Relaxed structures: PtBiTe

The amount of W in PtBiTe was varied, by putting it in place of one Bi atom in cells of 24 and 12 atoms. In each cell the atoms and the lattice relaxed.

W substituting for Bi in PtBiTe (P213), 12.5% W, relaxed in r2SCAN (VASP):
{"group": "R3", "cell": {"a": 9.443, "c": 23.437}, "sites": [["Bi", "3a", 0, 0, 0.5616], ["Bi", "9b", 0.0852, 0.6715, 0.9795], ["Bi", "9b", 0.0857, 0.6736, 0.4788], ["Pt", "3a", 0, 0, 0.2496], ["Pt", "3a", 0, 0, 0.7493], ["Pt", "9b", 0.0341, 0.5132, 0.7481], ["Pt", "9b", 0.1649, 0.3351, 0.5844], ["Te", "3a", 0, 0, 0.4344], ["Te", "3a", 0, 0, 0.9458], ["Te", "9b", 0.001, 0.2479, 0.1885], ["Te", "9b", 0.0097, 0.253, 0.6882], ["W", "3a", 0, 0, 0.0571]]}

W substituting for Bi in PtBiTe (P213), 12.5% W, relaxed in PBEsol (VASP):
{"group": "R3", "cell": {"a": 9.336, "c": 23.273}, "sites": [["Bi", "3a", 0, 0, 0.5616], ["Bi", "9b", 0.0862, 0.6735, 0.9795], ["Bi", "9b", 0.0877, 0.6771, 0.4786], ["Pt", "3a", 0, 0, 0.249], ["Pt", "3a", 0, 0, 0.7483], ["Pt", "9b", 0.0303, 0.5109, 0.7487], ["Pt", "9b", 0.1638, 0.3368, 0.5845], ["Te", "3a", 0, 0, 0.433], ["Te", "3a", 0, 0, 0.9459], ["Te", "9b", 0.0021, 0.2483, 0.1884], ["Te", "9b", 0.0117, 0.2545, 0.6882], ["W", "3a", 0, 0, 0.0584]]}

W substituting for Bi in PtBiTe (P213), 25% W, relaxed in r2SCAN (VASP):
{"group": "R3", "cell": {"a": 9.397, "c": 11.785}, "sites": [["Bi", "9b", 0.0049, 0.2542, 0.6259], ["Pt", "3a", 0, 0, 0.5011], ["Pt", "9b", 0.1835, 0.811, 0.8305], ["Te", "3a", 0, 0, 0.8856], ["Te", "9b", 0.0902, 0.6741, 0.0451], ["W", "3a", 0, 0, 0.1088]]}

W substituting for Bi in PtBiTe (P213), 25% W, relaxed in PBEsol (VASP):
{"group": "R3", "cell": {"a": 9.254, "c": 11.745}, "sites": [["Bi", "9b", 0.007, 0.2544, 0.6263], ["Pt", "3a", 0, 0, 0.4994], ["Pt", "9b", 0.1815, 0.814, 0.8315], ["Te", "3a", 0, 0, 0.8836], ["Te", "9b", 0.0919, 0.679, 0.0448], ["W", "3a", 0, 0, 0.109]]}
